Crystal record: Na4NiV2O6 (C2/m)

The starting structure is that of K4Ni3O6 (C2/m), with the Ni on one of its sites replaced by V, and K replaced by Na.

Method
VASP relaxed the atoms and the lattice in PBE+U, with PBE PAW potentials (O, Na_pv, V_pv, Ni_pv), a 520 eV cutoff, Gaussian smearing of 0.05 eV, U = 3.25 eV on V d, U = 6.2 eV on Ni d and 4×3×3 k-points along the computed cell's own vectors. r2SCAN was run once at that geometry, with no U, from the same starting spins. The spins are collinear and spin–orbit coupling is left out, so no moment has an orbital part. An atom's moment is the part within a sphere round it, so the atoms' moments needn't add up to the cell's. In a test, such moments on V to Ni lay typically 0.2 to 0.4 μB from measured ordered moments. In a test, a search of spin orders like the one below ended with antiparallel spins for three in four known antiferromagnets, and with parallel ones for seven in eight ferromagnets.

Computing times, on virtual CPUs of a shared Intel Xeon server
Method | k-points | Work | Runs | Total CPU time
PBE+U (VASP) | 4×3×3 | 1 cell of 26 atoms, relaxed | 14 | 9.3 h
r2SCAN (VASP) | 4×3×3 | 1 cell of 26 atoms, fixed geometry | 1 | 71 min
A total includes any relaxation, mostly from another method's geometry, and further runs for band edges, spin states, other properties or references, whose cells and meshes can differ.

A machine-learned potential finds that the relaxed structure, once disturbed, distorts and gains about 10 meV per atom or more. The PBE+U formation energy is against the pure elements, each relaxed by the same method but with no U on V or Ni. It includes the fitted corrections of Wang et al. (2021) that the Materials Project uses: −0.687 eV for each O, −1.700 eV for each V and −2.541 eV for each Ni. In a test on known compounds, such values lay typically 0.05 eV per atom from measured enthalpies, and over 0.18 in one case of ten. It doesn't show whether the crystal is stable against other compounds.

Structure
The crystal is monoclinic (C2/m). Its 26-atom cell in POSCAR format:
Na4NiV2O6
1.0
0 5.8651 0
0.1112 0 -8.085
-8.1357 0 -0.0506
O Na V Ni
12 8 4 2
Direct
0.7197 0.1519 0.5809
0.2803 0.1519 0.5809
0.2803 0.8481 0.4191
0.7197 0.8481 0.4191
0.7185 0.5 0.5
0.2815 0.5 0.5
0.2197 0.1519 0.0809
0.7803 0.1519 0.0809
0.7803 0.8481 0.9191
0.2197 0.8481 0.9191
0.2185 0.5 0
0.7815 0.5 0
0 0.6502 0.3709
0 0.3498 0.6291
0 0.0665 0.3457
0 0.9335 0.6543
0.5 0.6502 0.8709
0.5 0.3498 0.1291
0.5 0.0665 0.8457
0.5 0.9335 0.1543
0 0.3239 0.0386
0 0.6761 0.9614
0.5 0.3239 0.5386
0.5 0.6761 0.4614
0 0 0
0.5 0 0.5

Spin moments in μB, in the same order of atoms:
PBE+U: 0.03 0.03 −0.03 −0.03 0.00 0.00 −0.03 −0.03 0.03 0.03 0.00 0.00 0.00 0.00 0.00 0.00 0.00 0.00 0.00 0.00 1.76 −1.76 −1.76 1.76 0.00 0.00
r2SCAN: 0.03 0.03 −0.03 −0.03 0.00 0.00 −0.03 −0.03 0.03 0.03 0.00 0.00 0.00 0.00 0.00 0.00 0.00 0.00 0.00 0.00 1.66 −1.66 −1.66 1.66 0.00 0.00

Results
Property | Method and value
Net spin moment of the 26-atom cell | PBE+U gives 0.00 μB, r2SCAN gives 0.00 μB
Formation energy | PBE+U gives −1.752 eV/atom
Volume | PBE+U gives 14.84 Å³ per atom

In PBE+U the state given has antiparallel spins that cancel, and a gap at the computed k-points. Its spins started with sizes of 3 μB on V. The cell was doubled to hold this order. The crystal was first relaxed from a start with parallel spins, and two other patterns of signs were then tried at that geometry. The lower lay 2 meV per atom of V below the first state, so it was relaxed in its turn and is the one given. The first had parallel spins, with a net moment of 8.00 μB for this cell. So small a difference leaves the true order open. The relaxation kept the symmetry of the atoms and their starting spins. Any distortions of under 0.02 Å were then averaged out.